Relaxed structures: PdPtF6

Films of PdPtF6 with (11-20) faces were cut to different thicknesses. Each has the bulk's composition, and bare surfaces. The in-plane lattice was held at the bulk's, and all atoms relaxed.

The (11-20) surface of PdPtF6 (R-3), 5.3 Å film, relaxed in PBE:
16
Lattice="7.7471 0.0001 0 -0.5918 5.6525 0 0 0 17.6575" pbc="T T F"
F 3.327 1.312 6.36
F 0.043 4.483 6.646
F 5.513 2.956 6.812
Pd 3.536 2.784 7.499
Pt 7.389 2.822 7.48
F 7.004 1.039 8.137
F 1.538 2.64 8.073
F 3.781 4.518 8.36
F 6.952 3.96 9.298
F 4.32 1.787 9.521
F 2.039 0.186 9.584
Pd 0.042 0.042 10.158
Pt 3.936 0.004 10.177
F 5.22 5.523 10.846
F 2.943 3.996 11.011
F 0.251 1.515 11.297

The (11-20) surface of PdPtF6 (R-3), 7.9 Å film, relaxed in PBE:
24
Lattice="7.7471 0.0001 0 -0.5918 5.6525 0 0 0 20.2897" pbc="T T F"
F 0.021 4.19 6.299
F 3.253 1.387 6.494
F 5.554 2.757 6.826
Pt 7.443 2.736 7.476
Pd 3.561 2.909 7.537
F 1.58 2.821 8.13
F 7.069 1.025 8.478
F 3.906 4.738 8.478
F 6.973 3.896 9.104
F 2.034 0.178 9.425
F 4.367 1.748 9.438
Pd 0 0 10.145
Pt 3.874 0 10.145
F 2.788 3.904 10.852
F 5.121 5.474 10.865
F 0.182 1.757 11.185
F 3.25 0.915 11.812
F 0.087 4.628 11.812
F 5.576 2.832 12.16
Pd 3.595 2.744 12.753
Pt -0.288 2.917 12.814
F 1.602 2.896 13.464
F 3.903 4.265 13.796
F 7.135 1.463 13.991

The (11-20) surface of PdPtF6 (R-3), 10.5 Å film, relaxed in PBE:
32
Lattice="7.7471 0.0001 0 -0.5918 5.6525 0 0 0 22.922" pbc="T T F"
F 0.016 4.168 6.343
F 3.236 1.399 6.41
F 5.574 2.709 6.853
Pt 7.458 2.711 7.513
Pd 3.575 2.869 7.512
F 1.597 2.788 8.154
F 7.077 1.018 8.509
F 3.993 4.618 8.547
F 7.04 4.044 9.119
F 4.264 1.598 9.396
F 1.472 5.617 9.467
Pd 0.003 0.072 10.207
Pt 3.309 5.525 10.195
F 5.146 5.528 10.943
F 2.911 3.726 11.006
F 0.331 2.039 11.116
F 3.247 0.787 11.806
F 0.075 4.753 11.916
F 5.587 2.951 11.979
Pd 3.574 2.754 12.715
Pt 7.424 2.954 12.727
F 7.061 1.229 13.526
F 1.514 2.862 13.455
F 3.693 4.435 13.803
F 4.248 1.808 14.413
F 6.74 3.861 14.375
F 1.98 0.038 14.768
Pt 3.867 0.115 15.409
Pd 7.158 5.61 15.41
F 5.751 0.118 16.069
F 0.342 1.428 16.512
F 2.97 4.31 16.579

The (11-20) surface of PdPtF6 (R-3), 13.2 Å film, relaxed in PBE:
40
Lattice="7.7471 0.0001 0 -0.5918 5.6525 0 0 0 25.5542" pbc="T T F"
F 3.23 1.332 6.315
F 0.023 4.059 6.278
F 5.593 2.591 6.801
Pt -0.272 2.612 7.461
Pd 3.592 2.767 7.454
F 1.614 2.701 8.102
F 7.104 0.935 8.476
F 4.038 4.457 8.549
F 7.059 3.954 9.069
F 4.264 1.446 9.306
F 1.491 5.473 9.455
Pt 3.331 5.413 10.179
Pd -0.57 5.611 10.183
F 5.168 5.424 10.926
F 2.955 3.619 11.047
F 0.366 1.887 11.173
F 3.275 0.729 11.738
F 0.041 4.589 11.911
F 5.594 2.764 12.056
Pt -0.296 2.826 12.777
Pd 3.578 2.826 12.777
F 1.562 2.889 13.498
F 7.114 1.064 13.643
F 3.88 4.924 13.816
F 6.789 3.766 14.381
F 4.201 2.033 14.507
F 1.987 0.228 14.628
Pd 7.725 0.041 15.371
Pt 3.825 0.24 15.376
F 5.664 0.179 16.099
F 2.892 4.207 16.249
F 0.096 1.699 16.485
F 3.117 1.195 17.005
F 0.052 4.717 17.078
F 5.541 2.951 17.452
Pd 3.563 2.886 18.1
Pt 7.427 3.041 18.093
F 1.563 3.062 18.753
F 3.925 4.321 19.239
F 7.132 1.593 19.276
